Zn2Pb2As3P (C2)

This crystal was built from ZnSiP2 (I-42d) by replacing 75% of the P by As in an ordered pattern, then replacing Si by Pb.

How was it computed?
r2SCAN: meta-GGA DFT (VASP), gave the structure
PBEsol: plane-wave DFT (GPAW), relaxed for itself
PET-OMat-S: machine-learned potential, relaxed for itself
N12: plane-wave DFT (VASP), relaxed for itself

Computing times, on virtual CPUs of a shared Intel Xeon server
Method | k-points | One run
r2SCAN (VASP) | 9×9×9 | not given
r2SCAN (GPAW) | 9×9×9 | 15 min on 8 CPUs
PBEsol (GPAW) | 9×9×9 | 4.2 min on 8 CPUs
N12 (VASP) | 9×9×9 | not given
HSE06 (VASP) | 8×8×8 | not given
PET-OMat-S | n/a | under 1 s on 1 CPU
One run is the wall time to compute the 8-atom cell from scratch, at fixed geometry with those k-points, plus any analysis of its bands, orbitals and charges, which differs between methods. HSE06 (VASP) takes its exact exchange from every second k-point along each axis.

The formation energy's elemental references include orthorhombic P. N12 is a nonseparable gradient functional of the Minnesota family, fitted to molecules and solids. The density of states is a broadened average over interpolated bands, and can be 20% or more from the value at the Fermi level itself.

Where are the atoms?
The crystal is monoclinic, C2 (No. 5), with a = 13.305 Å, b = 5.903 Å, c = 5.888 Å, β = 116.3°. Its sites are Pb 4c (0.1249, 0.381, 0.373); P 2a (0, 0.656, 0); As 4c (0.2497, 0.128, 0.208), 2b (0, 0.090, 1/2); Zn 4c (0.3800, 0.369, 0.119).

What does the calculation predict?
Formation energy (eV/atom): r2SCAN gives −0.118, PBEsol gives 0.006, PET-OMat-S gives −0.027, N12 gives 0.046
Volume per atom (Å³): r2SCAN gives 25.92, PBEsol gives 25.52, PET-OMat-S gives 26.89, N12 gives 25.67
Bulk modulus (GPa): PET-OMat-S gives 49
Density of states at E_F (states/eV per atom): r2SCAN gives 0.02, PBEsol gives 0.05, N12 gives 0.04

It has no band gap in r2SCAN.

What is known of its stability?
At 0 K, PET-OMat-S finds no imaginary vibration in a supercell of 64 atoms.